Relaxed structures: Al

One point defect at a time was put into pure Al: Al vacancy; C interstitial. The perfect cell has 36 atoms. Its lattice was held, and the atoms relaxed.

A neutral Al vacancy in Al (Fm-3m), 36-atom cell, relaxed in r2SCAN:
{"group": "I4/mmm", "cell": {"a": 11.982, "c": 7.988}, "sites": [["Al", "2b", 0, 0, 0.5], ["Al", "4d", 0, 0.5, 0.25], ["Al", "8h", 0.1639, 0.1639, 0], ["Al", "8h", 0.1672, 0.1672, 0.5], ["Al", "8i", 0, 0.3334, 0], ["Al", "8j", 0, 0.3315, 0.5], ["Al", "16k", 0.1668, 0.3332, 0.25], ["Al", "16n", 0, 0.1637, 0.246]]}

A neutral C interstitial in Al (Fm-3m), 36-atom cell, relaxed in r2SCAN:
{"group": "I4/mmm", "cell": {"a": 11.982, "c": 7.988}, "sites": [["Al", "4c", 0, 0.5, 0], ["Al", "4e", 0, 0, 0.2583], ["Al", "8i", 0, 0.1716, 0], ["Al", "8j", 0, 0.1674, 0.5], ["Al", "16l", 0.1662, 0.3333, 0.5], ["Al", "16m", 0.1683, 0.1683, 0.2533], ["Al", "16n", 0, 0.3332, 0.2508], ["C", "2a", 0, 0, 0]]}

A neutral C interstitial in Al (Fm-3m), 36-atom cell, relaxed in PBEsol:
{"group": "I4/mmm", "cell": {"a": 12.043, "c": 8.029}, "sites": [["Al", "4c", 0, 0.5, 0], ["Al", "4e", 0, 0, 0.2586], ["Al", "8i", 0, 0.1717, 0], ["Al", "8j", 0, 0.1674, 0.5], ["Al", "16l", 0.166, 0.333, 0.5], ["Al", "16m", 0.1681, 0.1681, 0.2527], ["Al", "16n", 0, 0.3332, 0.2507], ["C", "2a", 0, 0, 0]]}
